Relaxed structures: SrPt2Cd4

One point defect at a time was put into SrPt2Cd4: Sr vacancy; Sr-on-Pt antisite. The perfect cell has 28 atoms. Its lattice was held, and the atoms relaxed.

SrPt2Cd4 (P42/mnm), relaxed in r2SCAN:
{"group": "P4_2/mnm", "cell": {"a": 8.266, "c": 4.484}, "sites": [["Cd", "8i", 0.0914, 0.3419, 0.5], ["Pt", "4f", 0.2196, 0.7804, 0.5], ["Sr", "2a", 0, 0, 0]]}

SrPt2Cd4 (P42/mnm), relaxed in PBEsol:
{"group": "P4_2/mnm", "cell": {"a": 8.184, "c": 4.454}, "sites": [["Cd", "8i", 0.092, 0.3435, 0.5], ["Pt", "4f", 0.2203, 0.7797, 0.5], ["Sr", "2a", 0, 0, 0]]}

A neutral Sr vacancy in SrPt2Cd4 (P42/mnm), 28-atom cell, relaxed in r2SCAN:
{"group": "Immm", "cell": {"a": 8.968, "b": 11.69, "c": 11.69}, "sites": [["Cd", "8l", 0, 0.2171, 0.3725], ["Cd", "8l", 0, 0.2828, 0.1242], ["Cd", "16o", 0.2463, 0.1241, 0.2117], ["Pt", "4i", 0, 0, 0.2834], ["Pt", "4j", 0, 0.5, 0.2259], ["Pt", "8n", 0.2468, 0.2715, 0.5], ["Sr", "2b", 0, 0.5, 0.5], ["Sr", "4f", 0.2444, 0, 0.5]]}

A neutral Sr vacancy in SrPt2Cd4 (P42/mnm), 28-atom cell, relaxed in PBEsol:
{"group": "Immm", "cell": {"a": 8.907, "b": 11.573, "c": 11.573}, "sites": [["Cd", "8l", 0, 0.1247, 0.2815], ["Cd", "8l", 0, 0.3721, 0.2182], ["Cd", "16o", 0.2468, 0.2133, 0.1248], ["Pt", "4g", 0, 0.2823, 0], ["Pt", "4h", 0, 0.2261, 0.5], ["Pt", "8m", 0.247, 0.5, 0.2712], ["Sr", "2b", 0, 0.5, 0.5], ["Sr", "4f", 0.2444, 0.5, 0]]}

A neutral Sr-on-Pt antisite in SrPt2Cd4 (P42/mnm), 28-atom cell, relaxed in r2SCAN:
{"group": "Imm2", "cell": {"a": 8.968, "b": 11.69, "c": 11.69}, "sites": [["Cd", "4d", 0, 0.2146, 0.6094], ["Cd", "4d", 0, 0.2688, 0.3613], ["Cd", "4d", 0, 0.2691, 0.125], ["Cd", "4d", 0, 0.2822, 0.8691], ["Cd", "8e", 0.2344, 0.1232, 0.7795], ["Cd", "8e", 0.2454, 0.3735, 0.711], ["Pt", "2a", 0, 0, 0.6878], ["Pt", "2b", 0, 0.5, 0.2361], ["Pt", "2b", 0, 0.5, 0.7837], ["Pt", "8e", 0.2483, 0.2236, 0.9936], ["Sr", "2a", 0, 0, 0.3693], ["Sr", "2a", 0, 0, 0.9946], ["Sr", "2b", 0, 0.5, 0.5149], ["Sr", "4c", 0.1983, 0.5, 0.0236]]}

A neutral Sr-on-Pt antisite in SrPt2Cd4 (P42/mnm), 28-atom cell, relaxed in PBEsol:
{"group": "Imm2", "cell": {"a": 8.907, "b": 11.573, "c": 11.573}, "sites": [["Cd", "4d", 0, 0.2182, 0.6117], ["Cd", "4d", 0, 0.269, 0.3611], ["Cd", "4d", 0, 0.2703, 0.1244], ["Cd", "4d", 0, 0.2814, 0.8679], ["Cd", "8e", 0.2344, 0.1237, 0.7777], ["Cd", "8e", 0.2487, 0.3737, 0.7129], ["Pt", "2a", 0, 0, 0.6849], ["Pt", "2b", 0, 0.5, 0.2365], ["Pt", "2b", 0, 0.5, 0.7815], ["Pt", "8e", 0.2482, 0.2243, 0.9936], ["Sr", "2a", 0, 0, 0.3767], ["Sr", "2a", 0, 0, 0.9941], ["Sr", "2b", 0, 0.5, 0.5152], ["Sr", "4c", 0.196, 0.5, 0.0223]]}
